Computed properties of Au2ClBr (P4/mmm)

Au2ClBr was built from Tl2ClBr (P4/mmm; itself made from TlBr by substitution) by replacing Tl by Cs, then replacing Cs by Au.

How was it computed?
We optimised the atoms and lattice with plane-wave PBE in VASP, keeping the symmetry. For comparison we relaxed it with the machine-learned potential PET-OMAD-S, r2SCAN+D3(BJ) (GPAW) and PBEsol (GPAW).

Computing times, on virtual CPUs of a shared server
Method | k-points | One run
PBE (VASP) | 10×10×5 | not given
PBEsol (GPAW) | 10×10×5 | 62 s on 2 CPUs
r2SCAN+D3(BJ) (GPAW) | 10×10×5 | 2 min on 2 CPUs
HSE06+D3(BJ) (VASP) | 6×6×3 | not given
PET-OMAD-S | n/a | under 1 s on 1 CPU
One run is the wall time to compute the 4-atom cell from scratch, at fixed geometry with those k-points, plus any analysis of its bands, orbitals and charges, which differs between methods.

A machine-learned potential finds that this structure, once disturbed, distorts and gains at least 489 meV per atom. The density of states is a broadened average over interpolated bands, and can be 20% or more from the value at the Fermi level itself. The orbitals' densities at the program's own Fermi level add up to more than the PBE density of states. Two such values in three are over 10% too low, and some by half. The formation energy's elemental references include the Br2 molecule. The Fermi velocity is from interpolated bands, which at times puts it 10 to 20% too low.

Where are the atoms?
The crystal is tetragonal (P4/mmm). Its primitive cell in POSCAR format:
Au2ClBr
1.0
3.5589 0 0
0 3.5589 0
0 0 6.7775
Cl Br Au
1 1 2
Direct
0.5 0.5 0.5
0.5 0.5 0
0 0 0.7238
0 0 0.2762

What does the calculation predict?
Property | PBE | PET-OMAD-S | r2SCAN+D3(BJ) | PBEsol
Formation energy (eV/atom) | 0.356 | 0.355 | 0.195 | 0.311
Volume per atom (Å³) | 21.46 | 19.54 | 20.67 | 19.93
Density of states at E_F (states/eV per atom) | 0.22 | n/a | 0.15 | 0.22
Highest phonon at Γ (cm⁻¹) | 182 | 201 | n/a | 200
Mean Fermi velocity (10⁵ m/s) | 2.4 | n/a | n/a | 2.5

It has no band gap in PBE, and the states at the Fermi level are mainly Au d and Br p.

What is known of its stability?
At 0 K, PBE finds it unstable, with imaginary vibration at the zone centre (down to 122i cm⁻¹). In PBE it is unstable against its elements.